Trigonal Sc2ZnGeO6 from first principles

This crystal was built from La2ZnGeO6 (R-3) by replacing La by Sc.

Method
HSE06: hybrid DFT (our DFT code), gave the structure
r2SCAN: meta-GGA DFT (our DFT code), relaxed for itself
SevenNet-0: machine-learned potential, relaxed for itself

Computing times, on virtual CPUs of a shared AMD EPYC server
Method | k-points | One run
HSE06 (our DFT code) | 5×5×5 | 40 s on 2 CPUs
HSE06 (VASP) | 3×3×3 | not given
r2SCAN (our DFT code) | 5×5×5 | 16 s on 1 CPU
MS1 (VASP) | 5×5×5 | not given
LAK (VASP) | 5×5×5 | not given
DD-RSH-CAM (our DFT code) | 3×3×3 | 40 s on 1 CPU
HSE06+BSE (VASP) | 5×5×5 | not given
SevenNet-0 | n/a | under 1 s on 1 CPU
One run is the wall time to compute the 10-atom cell from scratch, at fixed geometry with those k-points, plus any analysis of its bands, orbitals and charges, which differs between methods. One run of DD-RSH-CAM (our DFT code) leaves out the run for its permittivity. Semilocal runs correct the energies, forces and stresses of HSE06 (VASP) for a coarse k-mesh, and a single run's time leaves them out. The time of a method with +BSE in its name includes its semilocal bands and screening, but not the run whose gap it borrows.

For the thermal conductivity, force constants were fitted to randomly displaced supercells, with k-meshes of their own, for the phonons' Boltzmann equation with three-phonon, four-phonon and isotope scattering. The crystal is perfect, ordered and at its 0 K volume, and conduction and scattering by electrons are left out. With r2SCAN or PBEsol, half of about 90 measured crystals came within a fifth and nine in ten within a factor of 2, not counting the softest and most anharmonic, for which no value is given. Heat that tunnels between modes is added, by Wigner's formula.

Structure
The crystal is trigonal (R-3). Its primitive cell in fractional coordinates:
a, b, c = 5.414, 5.414, 5.414 Å; α, β, γ = 58.4°, 58.4°, 58.4°
O 0.2942 0.6064 0.8598
O 0.7058 0.3936 0.1402
O 0.8598 0.2942 0.6064
O 0.1402 0.7058 0.3936
O 0.6064 0.8598 0.2942
O 0.3936 0.1402 0.7058
Zn 0 0 0
Ge 0.5 0.5 0.5
Sc 0.289 0.289 0.289
Sc 0.711 0.711 0.711

Properties
Property | HSE06 | r2SCAN | SevenNet-0
Band gap (eV) | 5.56 | 4.40 | n/a
Formation energy (eV/atom) | −2.590 | −2.703 | −2.498
Volume per atom (Å³) | 10.81 | 10.77 | 11.16
Mean lattice thermal conductivity at 300 K (W/(m K)) | n/a | 6.96 | n/a

In HSE06 the gap is indirect; the conduction edge is mainly Ge s, O s and Zn s. The hybrid DD-RSH-CAM in our DFT code disagrees on the band gap, giving 7.11 eV. Excitons were added by the Bethe-Salpeter equation (HSE06+BSE, in VASP), on PBEsol bands moved rigidly to the gap of HSE06. The equation's k-mesh and limited bands can put its refractive index 5% off, or 10% near the absorption edge. HSE06's gap is often 1 to 3 eV too narrow in a wide-gap crystal, and about 1 eV in a thin film, which puts the excitons too low by as much, and an index up to 15% too high. In HSE06+BSE, the mean refractive index at 589 nm is 2.14.

Stability
At 0 K, PBEsol in our DFT code finds no imaginary vibration at the zone centre.